Computed properties of Sr3ZnAl3Si2 (P-62m)

The starting structure is a calculated one from the Alexandria database (agm002328689).

Structure relaxed by r2SCAN in our DFT code. Relaxed separately: PBEsol (our DFT code), the machine-learned potential MACE-MPA-0 and revTPSS (VASP).

Computing times, on virtual CPUs of a shared AMD EPYC server
Method | k-points | One run
r2SCAN (our DFT code) | 5×5×6 | 41 s on 1 CPU
PBEsol (our DFT code) | 5×5×6 | 24 s on 1 CPU
revTPSS (VASP) | 5×5×6 | not given
TM (VASP) | 5×5×6 | not given
HSE06 (our DFT code) | 5×5×6 | 55 s on 4 CPUs
HISS (our DFT code) | 5×5×6 | 52 s on 4 CPUs
MACE-MPA-0 | n/a | under 1 s on 1 CPU
One run is the wall time to compute the 9-atom cell from scratch, at fixed geometry with those k-points, plus any analysis of its bands, orbitals and charges, which differs between methods.

The resistivity is only the part that phonons cause in a perfect, ordered crystal, by the Boltzmann equation with harmonic phonons and no thermal expansion. In tests, half of 74 compounds measured 1.1 to 2 times r2SCAN's value, or 1.2 to 2.1 times PBEsol's, in part from their defects. A quarter measured more, carbides often several times as much, and a few about a third less than was computed. The mean over directions is the inverse of the mean conductivity, and is near a polycrystal's value. The density of states is a broadened average over interpolated bands, and can be 20% or more from the value at the Fermi level itself.

The crystal is hexagonal, P-62m (No. 189), with a = 7.219 Å, c = 4.630 Å. Its sites are Al 3g (0, 0.2411, 1/2); Si 2d (1/3, 2/3, 1/2); Zn 1a (0, 0, 0); Sr 3f (0, 0.5803, 0).

At 0 K, r2SCAN finds no imaginary vibration in a supercell of 108 atoms.

Property | r2SCAN | PBEsol | MACE-MPA-0 | revTPSS
Formation energy (eV/atom) | −0.313 | −0.310 | −0.265 | −0.289
Volume per atom (Å³) | 23.21 | 22.45 | 22.92 | 22.64
Resistivity from phonons at 300 K (mean over directions), in μΩ cm | 105.0 | 69.3 | n/a | n/a
Bulk modulus (GPa) | n/a | 55 | 49 | n/a
Density of states at E_F (states/eV per atom) | 0.39 | 0.42 | n/a | 0.42
Shear modulus (GPa) | n/a | 36 | 28 | n/a

It has no band gap in r2SCAN. It has none in HSE06 or HISS either. With 6×6×9 k-points in place of 5×5×6, r2SCAN gives a density of states at E_F of 0.35 states/eV per atom.